Relaxed structures: Ti2PtNiGe2

In Ti2PtNiGe2, every Ti atom was replaced by Zr or Hf. Each began in the structure of Ti2PtNiGe2, and the atoms and the lattice relaxed within its symmetry.

Ti2PtNiGe2 (P-4m2), relaxed in optB88-vdW (VASP):
{"group": "P-4m2", "cell": {"a": 4.095, "c": 5.904}, "sites": [["Ge", "2g", 0, 0.5, 0.7651], ["Ni", "1a", 0, 0, 0], ["Pt", "1c", 0.5, 0.5, 0.5], ["Ti", "2g", 0, 0.5, 0.2352]]}

Ti2PtNiGe2 (P-4m2), relaxed in BLYP (SIESTA):
{"group": "P-4m2", "cell": {"a": 4.158, "c": 5.999}, "sites": [["Ge", "2g", 0, 0.5, 0.7666], ["Ni", "1a", 0, 0, 0], ["Pt", "1c", 0.5, 0.5, 0.5], ["Ti", "2g", 0, 0.5, 0.2365]]}

Zr2PtNiGe2 (P-4m2), relaxed in r2SCAN (our DFT code):
{"group": "P-4m2", "cell": {"a": 4.241, "c": 6.068}, "sites": [["Ge", "2g", 0, 0.5, 0.7574], ["Ni", "1a", 0, 0, 0], ["Pt", "1c", 0.5, 0.5, 0.5], ["Zr", "2g", 0, 0.5, 0.2334]]}

Zr2PtNiGe2 (P-4m2), relaxed in PBEsol (our DFT code):
{"group": "P-4m2", "cell": {"a": 4.214, "c": 6.034}, "sites": [["Ge", "2g", 0, 0.5, 0.7576], ["Ni", "1a", 0, 0, 0], ["Pt", "1c", 0.5, 0.5, 0.5], ["Zr", "2g", 0, 0.5, 0.2332]]}

Zr2PtNiGe2 (P-4m2), relaxed in optB88-vdW (VASP):
{"group": "P-4m2", "cell": {"a": 4.261, "c": 6.107}, "sites": [["Ge", "2g", 0, 0.5, 0.7589], ["Ni", "1a", 0, 0, 0], ["Pt", "1c", 0.5, 0.5, 0.5], ["Zr", "2g", 0, 0.5, 0.2337]]}

Zr2PtNiGe2 (P-4m2), relaxed in BLYP (SIESTA):
{"group": "P-4m2", "cell": {"a": 4.327, "c": 6.204}, "sites": [["Ge", "2g", 0, 0.5, 0.7619], ["Ni", "1a", 0, 0, 0], ["Pt", "1c", 0.5, 0.5, 0.5], ["Zr", "2g", 0, 0.5, 0.2355]]}

Hf2PtNiGe2 (P-4m2), relaxed in r2SCAN (our DFT code):
{"group": "P-4m2", "cell": {"a": 4.213, "c": 6.042}, "sites": [["Ge", "2g", 0, 0.5, 0.7597], ["Hf", "2g", 0, 0.5, 0.2344], ["Ni", "1a", 0, 0, 0], ["Pt", "1c", 0.5, 0.5, 0.5]]}

Hf2PtNiGe2 (P-4m2), relaxed in PBEsol (our DFT code):
{"group": "P-4m2", "cell": {"a": 4.193, "c": 6.016}, "sites": [["Ge", "2g", 0, 0.5, 0.7597], ["Hf", "2g", 0, 0.5, 0.2342], ["Ni", "1a", 0, 0, 0], ["Pt", "1c", 0.5, 0.5, 0.5]]}

Hf2PtNiGe2 (P-4m2), relaxed in optB88-vdW (VASP):
{"group": "P-4m2", "cell": {"a": 4.233, "c": 6.08}, "sites": [["Ge", "2g", 0, 0.5, 0.7612], ["Hf", "2g", 0, 0.5, 0.2349], ["Ni", "1a", 0, 0, 0], ["Pt", "1c", 0.5, 0.5, 0.5]]}

Hf2PtNiGe2 (P-4m2), relaxed in BLYP (SIESTA):
{"group": "P-4m2", "cell": {"a": 4.303, "c": 6.18}, "sites": [["Ge", "2g", 0, 0.5, 0.7638], ["Hf", "2g", 0, 0.5, 0.2365], ["Ni", "1a", 0, 0, 0], ["Pt", "1c", 0.5, 0.5, 0.5]]}

Zr2PtNiGe2 (P-4m2), held on the lattice of Ti2PtNiGe2, relaxed in r2SCAN (our DFT code):
{"group": "P-4m2", "cell": {"a": 4.072, "c": 5.861}, "sites": [["Ge", "2g", 0, 0.5, 0.7567], ["Ni", "1a", 0, 0, 0], ["Pt", "1c", 0.5, 0.5, 0.5], ["Zr", "2g", 0, 0.5, 0.2301]]}

Zr2PtNiGe2 (P-4m2), held on the lattice of Ti2PtNiGe2, relaxed in PBEsol (our DFT code):
{"group": "P-4m2", "cell": {"a": 4.05, "c": 5.839}, "sites": [["Ge", "2g", 0, 0.5, 0.7572], ["Ni", "1a", 0, 0, 0], ["Pt", "1c", 0.5, 0.5, 0.5], ["Zr", "2g", 0, 0.5, 0.2302]]}

Zr2PtNiGe2 (P-4m2), held on the lattice of Ti2PtNiGe2, relaxed in optB88-vdW (VASP):
{"group": "P-4m2", "cell": {"a": 4.095, "c": 5.904}, "sites": [["Ge", "2g", 0, 0.5, 0.7581], ["Ni", "1a", 0, 0, 0], ["Pt", "1c", 0.5, 0.5, 0.5], ["Zr", "2g", 0, 0.5, 0.2304]]}

Zr2PtNiGe2 (P-4m2), held on the lattice of Ti2PtNiGe2, relaxed in BLYP (SIESTA):
{"group": "P-4m2", "cell": {"a": 4.158, "c": 5.999}, "sites": [["Ge", "2g", 0, 0.5, 0.76], ["Ni", "1a", 0, 0, 0], ["Pt", "1c", 0.5, 0.5, 0.5], ["Zr", "2g", 0, 0.5, 0.2319]]}
